Relaxed structures: Ti3InN

Films of Ti3InN with (010) faces were cut to different thicknesses. Each has the bulk's composition, and bare surfaces. Indices refer to the conventional cell of the ordered crystal (C2/m). The in-plane lattice was held at the bulk's, and all atoms relaxed.

The (010) surface of Ti3InN (C2/m), 4.1 Å film, relaxed in r2SCAN:
20
Lattice="9.75 -0.0179 0 -3.2253 7.4268 0 0 0 15.0685" pbc="T T F"
In 7.42 2.343 6.286
In -0.895 5.066 6.286
N 2.639 2.309 6.374
N 3.886 5.1 6.374
Ti 0.712 1.608 6.562
Ti 5.812 5.8 6.562
Ti 3.373 0.438 6.668
Ti 4.501 3.189 6.735
Ti 2.023 4.22 6.735
Ti 3.152 6.971 6.668
Ti 8.511 0.498 8.334
Ti -1.986 6.911 8.334
Ti -0.11 3.266 8.401
Ti 6.635 4.142 8.401
Ti 2.55 2.096 8.507
Ti 3.975 5.313 8.507
N 0.623 1.396 8.695
N 5.902 6.013 8.695
In 5.592 1.344 8.782
In 0.933 6.065 8.782

The (010) surface of Ti3InN (C2/m), 4.1 Å film, relaxed in PBEsol:
20
Lattice="9.6516 0 0 -3.1793 7.3446 0 0 0 15.0685" pbc="T T F"
In 7.379 2.311 6.289
In -0.906 5.034 6.289
N 2.624 2.289 6.376
N 3.849 5.055 6.376
Ti 0.72 1.565 6.571
Ti 5.753 5.78 6.571
Ti 3.354 0.432 6.695
Ti 4.465 3.153 6.704
Ti 2.007 4.191 6.704
Ti 3.118 6.912 6.695
Ti 8.422 0.519 8.364
Ti -0.118 3.24 8.374
Ti 6.591 4.104 8.374
Ti -1.95 6.826 8.364
Ti 2.516 2.107 8.497
Ti 3.956 5.237 8.497
N 0.613 1.383 8.693
N 5.86 5.961 8.693
In 5.509 1.361 8.779
In 0.963 5.983 8.779

The (010) surface of Ti3InN (C2/m), 6.2 Å film, relaxed in r2SCAN:
30
Lattice="9.75 -0.0179 0 -3.2253 7.4268 0 0 0 17.137" pbc="T T F"
N 2.607 2.315 6.347
In 7.396 2.358 6.291
In -0.871 5.051 6.291
N 3.918 5.094 6.347
Ti 0.688 1.605 6.622
Ti 4.486 3.163 6.594
Ti 2.039 4.246 6.594
Ti 5.837 5.804 6.622
Ti 3.281 0.433 6.65
Ti 3.243 6.976 6.65
Ti 8.379 0.446 8.569
In 5.365 1.359 8.569
N 0.521 1.457 8.569
Ti 2.51 2.306 8.569
Ti -0.18 3.384 8.569
Ti 6.705 4.025 8.569
Ti 4.015 5.103 8.569
In 1.16 6.05 8.569
N 6.004 5.952 8.569
Ti -1.854 6.963 8.569
Ti 3.281 0.433 10.487
Ti 0.688 1.605 10.515
Ti 4.486 3.163 10.543
Ti 2.039 4.246 10.543
Ti 5.837 5.804 10.515
Ti 3.243 6.976 10.487
N 2.607 2.315 10.79
In 7.396 2.358 10.846
In -0.871 5.051 10.846
N 3.918 5.094 10.79

The (010) surface of Ti3InN (C2/m), 6.2 Å film, relaxed in PBEsol:
30
Lattice="9.6516 0 0 -3.1793 7.3446 0 0 0 17.137" pbc="T T F"
In 7.348 2.342 6.306
In -0.876 5.003 6.306
N 2.592 2.299 6.365
N 3.881 5.045 6.365
Ti 0.688 1.585 6.625
Ti 4.451 3.13 6.593
Ti 2.021 4.214 6.593
Ti 5.784 5.759 6.625
Ti 3.259 0.425 6.664
Ti 3.213 6.92 6.664
Ti 8.292 0.468 8.569
N 0.528 1.433 8.569
In 5.312 1.365 8.569
Ti 2.492 2.283 8.569
Ti -0.178 3.342 8.569
Ti 6.65 4.002 8.569
Ti 3.981 5.061 8.569
N 5.945 5.911 8.569
In 1.16 5.979 8.569
Ti -1.819 6.877 8.569
Ti 3.259 0.425 10.473
Ti 0.688 1.585 10.512
Ti 4.451 3.13 10.544
Ti 2.021 4.214 10.544
Ti 5.784 5.759 10.512
Ti 3.213 6.92 10.473
N 2.592 2.299 10.773
In 7.348 2.342 10.831
In -0.876 5.003 10.831
N 3.881 5.045 10.773

The (010) surface of Ti3InN (C2/m), 8.3 Å film, relaxed in r2SCAN:
40
Lattice="9.75 -0.0179 0 -3.2253 7.4268 0 0 0 19.2056" pbc="T T F"
In 7.372 2.369 6.276
In -0.847 5.04 6.276
N 2.614 2.317 6.364
N 3.911 5.092 6.364
Ti 3.303 0.431 6.634
Ti 0.695 1.606 6.613
Ti 4.486 3.159 6.61
Ti 2.038 4.25 6.61
Ti 5.83 5.803 6.613
Ti 3.222 6.978 6.634
Ti 8.408 0.49 8.501
Ti -1.883 6.919 8.501
N 0.543 1.425 8.593
In 5.377 1.378 8.577
Ti 2.486 2.256 8.581
Ti -0.162 3.358 8.589
Ti 6.687 4.051 8.589
Ti 4.039 5.153 8.581
In 1.148 6.031 8.577
N 5.982 5.984 8.593
Ti 3.425 0.347 10.617
Ti 0.776 1.448 10.624
N 2.719 2.279 10.612
In 7.636 2.309 10.629
In -1.111 5.1 10.629
N 3.805 5.129 10.612
Ti 5.749 5.961 10.624
Ti 3.1 7.062 10.617
Ti 4.605 3.197 10.704
Ti 1.92 4.212 10.704
Ti 8.526 0.527 12.595
Ti 2.567 2.098 12.592
Ti -0.041 3.273 12.571
Ti 6.565 4.136 12.571
Ti 3.957 5.311 12.592
Ti -2.001 6.882 12.595
N 0.649 1.387 12.841
N 5.876 6.022 12.841
In 5.64 1.317 12.929
In 0.884 6.092 12.929

The (010) surface of Ti3InN (C2/m), 8.3 Å film, relaxed in PBEsol:
40
Lattice="9.6516 0 0 -3.1793 7.3446 0 0 0 19.2056" pbc="T T F"
In 7.326 2.355 6.293
In -0.854 4.989 6.293
N 2.596 2.3 6.377
N 3.877 5.044 6.377
Ti 0.694 1.588 6.615
Ti 4.451 3.125 6.606
Ti 2.021 4.219 6.606
Ti 5.778 5.757 6.615
Ti 3.283 0.425 6.653
Ti 3.189 6.92 6.653
Ti 8.328 0.506 8.503
Ti -1.855 6.838 8.503
N 0.548 1.408 8.598
In 5.319 1.383 8.588
Ti 2.468 2.242 8.58
Ti -0.158 3.321 8.594
Ti 6.631 4.024 8.594
Ti 4.004 5.102 8.58
N 5.924 5.936 8.598
In 1.153 5.961 8.588
Ti 3.394 0.352 10.612
Ti 0.768 1.43 10.626
N 2.688 2.264 10.608
In 7.568 2.289 10.617
In -1.096 5.055 10.617
N 3.784 5.081 10.608
Ti 5.704 5.915 10.626
Ti 3.078 6.993 10.612
Ti 4.56 3.166 10.703
Ti 1.912 4.178 10.703
Ti 8.437 0.547 12.599
Ti 2.542 2.085 12.59
Ti -0.047 3.248 12.553
Ti 6.519 4.097 12.553
Ti 3.93 5.26 12.59
Ti -1.964 6.798 12.599
N 0.64 1.372 12.828
N 5.832 5.973 12.828
In 5.562 1.317 12.912
In 0.911 6.028 12.912
